Relaxed structures: ZrCoBi

One point defect at a time was put into ZrCoBi: Zr-on-Co antisite; Bi-on-Co antisite. The perfect cell has 24 atoms. Its lattice was held, and the atoms relaxed.

A neutral Zr-on-Co antisite in ZrCoBi (F-43m), 24-atom cell, spin-polarized, relaxed in PBE (VASP) (doubtful):
{"group": "F-43m", "cell": {"a": 12.447}, "sites": [["Bi", "16e", 0.1214, 0.1214, 0.8786], ["Bi", "16e", 0.1295, 0.1295, 0.3705], ["Co", "4c", 0.25, 0.25, 0.25], ["Co", "24f", 0, 0, 0.2522], ["Zr", "4d", 0.25, 0.25, 0.75], ["Zr", "16e", 0.1122, 0.1122, 0.6122], ["Zr", "16e", 0.1235, 0.1235, 0.1235]]}

A neutral Bi-on-Co antisite in ZrCoBi (F-43m), 24-atom cell, spin-polarized, relaxed in r2SCAN (VASP):
{"group": "F-43m", "cell": {"a": 12.37}, "sites": [["Bi", "4d", 0.25, 0.25, 0.75], ["Bi", "16e", 0.1105, 0.1105, 0.8895], ["Bi", "16e", 0.1283, 0.1283, 0.3717], ["Co", "4c", 0.25, 0.25, 0.25], ["Co", "24f", 0, 0, 0.2521], ["Zr", "16e", 0.1101, 0.1101, 0.6101], ["Zr", "16e", 0.1283, 0.1283, 0.1283]]}

A neutral Bi-on-Co antisite in ZrCoBi (F-43m), 24-atom cell, spin-polarized, relaxed in PBE (VASP) (doubtful):
{"group": "F-43m", "cell": {"a": 12.447}, "sites": [["Bi", "4d", 0.25, 0.25, 0.75], ["Bi", "16e", 0.1108, 0.1108, 0.8892], ["Bi", "16e", 0.1284, 0.1284, 0.3716], ["Co", "4c", 0.25, 0.25, 0.25], ["Co", "24f", 0, 0, 0.2524], ["Zr", "16e", 0.1104, 0.1104, 0.6104], ["Zr", "16e", 0.1284, 0.1284, 0.1284]]}
